Crystal record: Na2Sc2As2O (I4/mmm)

This crystal was derived from K2Sc2As2O (I4/mmm) by replacing K by Na.

VASP relaxed the cell in r2SCAN+rVV10, with PBE PAW potentials (O, Na_pv, Sc_sv, As), a 520 eV cutoff, Gaussian smearing of 0.1 eV. A copy was also relaxed with rev-vdW-DF2 (VASP).

Computing times, on virtual CPUs of a shared AMD EPYC server
Method | k-points | One run
r2SCAN+rVV10 (VASP) | 9×9×9 | 3.7 min on 6 CPUs
rev-vdW-DF2 (VASP) | 9×9×9 | 2.2 min on 2 CPUs
SCAN+rVV10 (VASP) | 9×9×9 | 6.3 min on 2 CPUs
HSE06 (VASP) | 8×8×8 | 34 min on 16 CPUs
One run is the wall time to compute the 7-atom cell from scratch, at fixed geometry with those k-points, plus any analysis of its bands, orbitals and charges, which differs between methods. HSE06 (VASP) takes its exact exchange from every second k-point along each axis.

The density of states is a broadened average over interpolated bands, and can be 20% or more from the value at the Fermi level itself.

The crystal is tetragonal (I4/mmm). Its primitive cell in POSCAR format:
Na2Sc2As2O
1.0
0 -4.2855 0
-4.2855 0 0
2.1427 -2.1427 -7.5212
O Na Sc As
1 2 2 2
Direct
0 0 0
0.1813 0.8187 0.6373
0.8187 0.1813 0.3627
0.5 0 0
0 0.5 0
0.3786 0.6214 0.2427
0.6214 0.3786 0.7573

Formation energy (eV/atom): r2SCAN+rVV10 gives −1.732, rev-vdW-DF2 gives −1.569
Volume per atom (Å³): r2SCAN+rVV10 gives 19.73, rev-vdW-DF2 gives 19.86
Density of states at E_F (states/eV per atom): r2SCAN+rVV10 gives 0.07, rev-vdW-DF2 gives 0.10

It has no band gap in r2SCAN+rVV10, and the states at the Fermi level are mainly Sc d and As p.